Monoclinic Cd6S5Se from first principles

The starting structure is that of CdS (P6_3mc), with 1/6 of the S replaced by Se in one ordered arrangement.

How was it computed?
PBEsol: plane-wave DFT (VASP), gave the structure
HSE06@PBE: hybrid DFT (GPAW), at the PBEsol geometry
MACE-MPA-0: machine-learned potential, relaxed for itself

Computing times, on virtual CPUs of a shared server
Method | k-points | One run
PBEsol (VASP) | 6×6×3 | not given
GLLB-SC (GPAW) | 6×6×3 | 6.7 min on 4 CPUs
HSE06@PBE (GPAW) | 4×4×2 | 11 min on 8 CPUs
MACE-MPA-0 | n/a | under 1 s on 1 CPU
One run is the wall time to compute the 12-atom cell from scratch, at fixed geometry with those k-points, plus any analysis of its bands, orbitals and charges, which differs between methods.

The formation energy's elemental references include the S8 molecule.

Where are the atoms?
data_Cd6S5Se
_symmetry_space_group_name_H-M 'Cm'
_symmetry_Int_Tables_number 8
_cell_length_a 15.339
_cell_length_b 4.159
_cell_length_c 9.887
_cell_angle_alpha 90
_cell_angle_beta 105.24
_cell_angle_gamma 90
loop_
_atom_site_label
_atom_site_fract_x
_atom_site_fract_y
_atom_site_fract_z
S1 0.2625 0 0.4058
S2 0.9866 0 0.3487
S3 0.9317 0 0.7331
S4 0.6515 0 0.6784
S5 0.595 0 0.0719
Se1 0.3195 0 0.0153
Cd1 0.3904 0 0.2875
Cd2 0.1112 0 0.2228
Cd3 0.0568 0 0.6091
Cd4 0.7782 0 0.5572
Cd5 0.7155 0 0.9408
Cd6 0.4472 0 0.8833

What does the calculation predict?
Property | Method and value
Band gap (eV) | PBEsol gives 0.92, HSE06@PBE gives 1.90
Formation energy (eV/atom) | PBEsol gives −0.607, MACE-MPA-0 gives −0.645
Volume per atom (Å³) | PBEsol gives 25.36, MACE-MPA-0 gives 26.93
Bulk modulus (GPa) | MACE-MPA-0 gives 49
Harmonic-mean electron mass (m_e) | PBEsol gives 0.105

In PBEsol the gap is direct; the valence edge is mainly S p and Se p; the conduction edge is mainly Cd s and S s.

What is known of its stability?
At 0 K, MACE-MPA-0 finds no imaginary vibration in a supercell of 24 atoms.